Relaxed structures: CrMn2O6

In a sheet of CrMn2O6, one Cr atom in 4 was replaced by V, Fe or Sb. All runs used one cell of 36 atoms, in which the atoms and the in-plane lattice relaxed.

A sheet of CrMn2O6, spin-polarized, relaxed in PBE (GPAW):
36
Lattice="10.0391 0 0 -5.0195 8.6941 0 0 0 14.9064" pbc="T T F"
O 1.681 0 6.499
O 6.7 0 6.499
O -0.84 1.455 6.499
O 4.179 1.455 6.499
O 1.669 2.892 6.499
O 6.689 2.892 6.499
O -0.829 4.347 6.499
O 4.19 4.347 6.499
O -3.35 5.802 6.499
O 1.669 5.802 6.499
O -0.84 7.239 6.499
O 4.179 7.239 6.499
Cr 0 0 7.453
Cr 5.02 0 7.453
Mn 2.51 1.449 7.453
Mn 7.529 1.449 7.453
Mn 0 2.898 7.453
Mn 5.02 2.898 7.453
Cr -2.51 4.347 7.453
Cr 2.51 4.347 7.453
Mn 0 5.796 7.453
Mn 5.02 5.796 7.453
Mn -2.51 7.245 7.453
Mn 2.51 7.245 7.453
O 3.339 0 8.407
O 8.359 0 8.407
O 0.84 1.455 8.407
O 5.86 1.455 8.407
O -1.669 2.892 8.407
O 3.35 2.892 8.407
O 0.829 4.347 8.407
O 5.849 4.347 8.407
O -1.669 5.802 8.407
O 3.35 5.802 8.407
O -4.179 7.239 8.407
O 0.84 7.239 8.407

V substituting for Cr in a sheet of CrMn2O6, 1 in 4, spin-polarized, relaxed in PBE (GPAW):
36
Lattice="10.058 0 0 -5.029 8.7105 0 0 0 14.9064" pbc="T T F"
O 1.643 0 6.483
O 6.73 0 6.507
O -0.821 1.422 6.483
O 4.175 1.465 6.499
O 1.664 2.882 6.507
O 6.701 2.883 6.499
O -0.818 4.348 6.499
O 4.211 4.362 6.499
O -3.365 5.828 6.507
O 1.673 5.828 6.499
O -0.854 7.245 6.499
O 4.208 7.288 6.483
V 0 0 7.453
Cr 5.029 0 7.453
Mn 2.524 1.457 7.453
Mn 7.534 1.457 7.453
Mn 0 2.915 7.453
Mn 5.029 2.903 7.453
Cr -2.514 4.355 7.453
Cr 2.514 4.355 7.453
Mn 0 5.807 7.453
Mn 5.029 5.796 7.453
Mn -2.505 7.253 7.453
Mn 2.505 7.253 7.453
O 3.328 0 8.4
O 8.415 0 8.423
O 0.821 1.422 8.423
O 5.883 1.465 8.407
O -1.664 2.882 8.4
O 3.356 2.883 8.407
O 0.818 4.348 8.407
O 5.847 4.362 8.407
O -1.673 5.828 8.407
O 3.365 5.828 8.4
O 0.854 7.245 8.407
O -4.208 7.288 8.423

Fe substituting for Cr in a sheet of CrMn2O6, 1 in 4, spin-polarized, relaxed in PBE (GPAW):
36
Lattice="10.0206 0 0 -5.0103 8.6781 0 0 0 14.9064" pbc="T T F"
O 1.656 0 6.492
O 6.692 0 6.499
O -0.828 1.434 6.492
O 4.167 1.452 6.499
O 1.664 2.883 6.499
O 6.68 2.883 6.499
O -0.826 4.335 6.499
O 4.184 4.343 6.499
O -3.346 5.795 6.499
O 1.669 5.795 6.499
O -0.843 7.226 6.499
O 4.182 7.244 6.492
Fe 0 0 7.453
Cr 5.01 0 7.453
Mn 2.498 1.442 7.453
Mn 7.523 1.442 7.453
Mn 0 2.884 7.453
Mn 5.01 2.893 7.453
Cr -2.505 4.339 7.453
Cr 2.505 4.339 7.453
Mn 0 5.785 7.453
Mn 5.01 5.794 7.453
Mn -2.513 7.236 7.453
Mn 2.513 7.236 7.453
O 3.329 0 8.408
O 8.365 0 8.415
O 0.828 1.434 8.415
O 5.853 1.452 8.407
O -1.664 2.883 8.408
O 3.341 2.883 8.407
O 0.826 4.335 8.407
O 5.836 4.343 8.407
O -1.669 5.795 8.407
O 3.346 5.795 8.408
O -4.182 7.244 8.415
O 0.843 7.226 8.407

Sb substituting for Cr in a sheet of CrMn2O6, 1 in 4, spin-polarized, relaxed in PBE (GPAW):
36
Lattice="10.1496 0 0 -5.0748 8.7898 0 0 0 14.9064" pbc="T T F"
O 1.748 0 6.459
O 6.768 0 6.519
O -0.874 1.514 6.459
O 4.225 1.486 6.502
O 1.691 2.928 6.519
O 6.75 2.916 6.502
O -0.825 4.402 6.502
O 4.249 4.387 6.502
O -3.384 5.862 6.519
O 1.675 5.874 6.502
O -0.85 7.303 6.502
O 4.201 7.276 6.459
Sb 0 0 7.453
Cr 5.075 0 7.453
Mn 2.586 1.493 7.453
Mn 7.564 1.493 7.453
Mn 5.075 2.93 7.453
Mn 0 2.986 7.453
Cr -2.537 4.395 7.453
Cr 2.537 4.395 7.453
Mn 5.075 5.804 7.453
Mn 0 5.86 7.453
Mn -2.489 7.297 7.453
Mn 2.489 7.297 7.453
O 3.381 0 8.387
O 8.402 0 8.448
O 0.874 1.514 8.448
O 5.924 1.486 8.405
O -1.691 2.928 8.387
O 3.4 2.916 8.405
O 0.825 4.402 8.405
O 5.9 4.387 8.405
O -1.675 5.874 8.405
O 3.384 5.862 8.387
O -4.201 7.276 8.448
O 0.85 7.303 8.405
